Relaxed structures: FePt3

In FePt3, every Fe atom was replaced by Al, Mn, Zn or Ag. Each began in the structure of FePt3, and the atoms and the lattice relaxed within its symmetry.

FePt3 (P4/mmm), spin-polarized, relaxed in AM05 (VASP):
{"group": "P4/mmm", "cell": {"a": 3.859, "c": 3.814}, "sites": [["Fe", "1a", 0, 0, 0], ["Pt", "1c", 0.5, 0.5, 0], ["Pt", "2e", 0, 0.5, 0.5]]}

AlPt3 (Pm-3m), relaxed in PBEsol (GPAW):
{"group": "Pm-3m", "cell": {"a": 3.877}, "sites": [["Al", "1a", 0, 0, 0], ["Pt", "3c", 0, 0.5, 0.5]]}

AlPt3 (Pm-3m), relaxed in AM05 (VASP):
{"group": "Pm-3m", "cell": {"a": 3.865}, "sites": [["Al", "1a", 0, 0, 0], ["Pt", "3c", 0, 0.5, 0.5]]}

MnPt3 (P4/mmm), spin-polarized, not the ground state, relaxed in PBEsol (GPAW):
{"group": "P4/mmm", "cell": {"a": 3.871, "c": 3.884}, "sites": [["Mn", "1a", 0, 0, 0], ["Pt", "1c", 0.5, 0.5, 0], ["Pt", "2e", 0, 0.5, 0.5]]}

MnPt3 (P4/mmm), spin-polarized, not the ground state, relaxed in AM05 (VASP):
{"group": "P4/mmm", "cell": {"a": 3.859, "c": 3.869}, "sites": [["Mn", "1a", 0, 0, 0], ["Pt", "1c", 0.5, 0.5, 0], ["Pt", "2e", 0, 0.5, 0.5]]}

ZnPt3 (Pm-3m), relaxed in AM05 (VASP):
{"group": "Pm-3m", "cell": {"a": 3.866}, "sites": [["Pt", "3c", 0, 0.5, 0.5], ["Zn", "1a", 0, 0, 0]]}

AgPt3 (started in Pm-3m), relaxed in AM05 (VASP):
{"group": "P4/mmm", "cell": {"a": 3.928, "c": 3.935}, "sites": [["Ag", "1a", 0, 0, 0], ["Pt", "1c", 0.5, 0.5, 0], ["Pt", "2e", 0, 0.5, 0.5]]}

ZnPt3 (P4/mmm), held on the lattice of FePt3, relaxed in PBEsol (GPAW):
{"group": "P4/mmm", "cell": {"a": 3.874, "c": 3.827}, "sites": [["Pt", "1c", 0.5, 0.5, 0], ["Pt", "2e", 0, 0.5, 0.5], ["Zn", "1a", 0, 0, 0]]}

ZnPt3 (P4/mmm), held on the lattice of FePt3, relaxed in AM05 (VASP):
{"group": "P4/mmm", "cell": {"a": 3.859, "c": 3.814}, "sites": [["Pt", "1c", 0.5, 0.5, 0], ["Pt", "2e", 0, 0.5, 0.5], ["Zn", "1a", 0, 0, 0]]}
